Relaxed structures: GaAlN2

In GaAlN2, one N atom in 18 (next to 1 Al and 3 Ga) was replaced by C or O. All runs used one cell of 36 atoms, in which the atoms and the lattice relaxed.

C substituting for N (next to 1 Al and 3 Ga) in GaAlN2 (P3m1), 1 in 18, spin-polarized, relaxed in PBEsol (VASP):
{"group": "R3m", "cell": {"a": 9.439, "c": 15.397}, "sites": [["Al", "3a", 0, 0, 0.1623], ["Al", "3a", 0, 0, 0.4987], ["Al", "3a", 0, 0, 0.8326], ["Al", "18c", 0.0004, 0.3327, 0.166], ["C", "3a", 0, 0, 0.2889], ["Ga", "9b", 0.1101, 0.5551, 0.6658], ["Ga", "9b", 0.1108, 0.2215, 0.6672], ["Ga", "9b", 0.111, 0.5555, 0.002], ["N", "3a", 0, 0, 0.6232], ["N", "3a", 0, 0, 0.9561], ["N", "9b", 0.1093, 0.5546, 0.1295], ["N", "9b", 0.1094, 0.5547, 0.7923], ["N", "9b", 0.1109, 0.5555, 0.4614], ["N", "18c", 0.0002, 0.3326, 0.623]]}

O substituting for N (next to 1 Al and 3 Ga) in GaAlN2 (P3m1), 1 in 18, relaxed in PBEsol (VASP):
{"group": "R3m", "cell": {"a": 9.467, "c": 15.361}, "sites": [["Al", "3a", 0, 0, 0.1613], ["Al", "3a", 0, 0, 0.4995], ["Al", "3a", 0, 0, 0.8329], ["Al", "18c", 0.0006, 0.3335, 0.8328], ["Ga", "9b", 0.1059, 0.553, 0.0015], ["Ga", "9b", 0.1104, 0.5552, 0.6663], ["Ga", "9b", 0.1111, 0.2222, 0.6665], ["N", "3a", 0, 0, 0.6234], ["N", "3a", 0, 0, 0.957], ["N", "9b", 0.1109, 0.5554, 0.7946], ["N", "9b", 0.111, 0.5555, 0.1288], ["N", "9b", 0.1111, 0.2222, 0.7947], ["N", "18c", 0, 0.3329, 0.2898], ["O", "3a", 0, 0, 0.2833]]}
